Relaxed structures: HfZr2WC4

A uniaxial stress strained HfZr2WC4 along [001]. Positive strain is tensile. Indices refer to the conventional cell of the ordered crystal (Cm). The atoms and the rest of the lattice relaxed, so that the only stress is the imposed one.

HfZr2WC4 (Cm), -0.5% uniaxial strain along [001], relaxed in PBEsol (GPAW):
{"group": "Cm", "cell": {"a": 10.711, "b": 3.221, "c": 5.545, "beta": 99.99}, "sites": [["C", "2a", 0.128, 0, 0.3856], ["C", "2a", 0.1304, 0.5, 0.8683], ["C", "2a", 0.3686, 0.5, 0.6344], ["C", "2a", 0.3727, 0, 0.1117], ["Hf", "2a", 0.0034, 0, 0], ["W", "2a", 0.2498, 0, 0.7492], ["Zr", "2a", 0.2504, 0.5, 0.2496], ["Zr", "2a", 0.4967, 0, 0.5013]]}

HfZr2WC4 (Cm), +0.5% uniaxial strain along [001], relaxed in PBEsol (GPAW):
{"group": "Cm", "cell": {"a": 10.691, "b": 3.215, "c": 5.601, "beta": 100.24}, "sites": [["C", "2a", 0.1273, 0.5, 0.8885], ["C", "2a", 0.1314, 0, 0.3654], ["C", "2a", 0.3696, 0, 0.1319], ["C", "2a", 0.372, 0.5, 0.6143], ["Hf", "2a", 0.497, 0.5, 0.0004], ["W", "2a", 0.2502, 0.5, 0.2506], ["Zr", "2a", 0.0029, 0.5, 0.4985], ["Zr", "2a", 0.2496, 0, 0.7504]]}

HfZr2WC4 (Cm), +1% uniaxial strain along [001], relaxed in PBEsol (GPAW):
{"group": "Cm", "cell": {"a": 10.681, "b": 3.212, "c": 5.629, "beta": 100.36}, "sites": [["C", "2a", 0.1273, 0.5, 0.8886], ["C", "2a", 0.1314, 0, 0.3652], ["C", "2a", 0.3696, 0, 0.132], ["C", "2a", 0.3719, 0.5, 0.6143], ["Hf", "2a", 0.4972, 0.5, 0.0006], ["W", "2a", 0.2501, 0.5, 0.2506], ["Zr", "2a", 0.0028, 0.5, 0.4983], ["Zr", "2a", 0.2496, 0, 0.7504]]}

HfZr2WC4 (Cm), +1% uniaxial strain along [001], other dimensions held, relaxed in PBEsol (GPAW):
{"group": "Cm", "cell": {"a": 10.704, "b": 3.218, "c": 5.629, "beta": 100.22}, "sites": [["C", "2a", 0.1273, 0.5, 0.8887], ["C", "2a", 0.1315, 0, 0.3653], ["C", "2a", 0.3696, 0, 0.1319], ["C", "2a", 0.3719, 0.5, 0.6143], ["Hf", "2a", 0.4971, 0.5, 0.0005], ["W", "2a", 0.2501, 0.5, 0.2506], ["Zr", "2a", 0.0028, 0.5, 0.4983], ["Zr", "2a", 0.2496, 0, 0.7504]]}
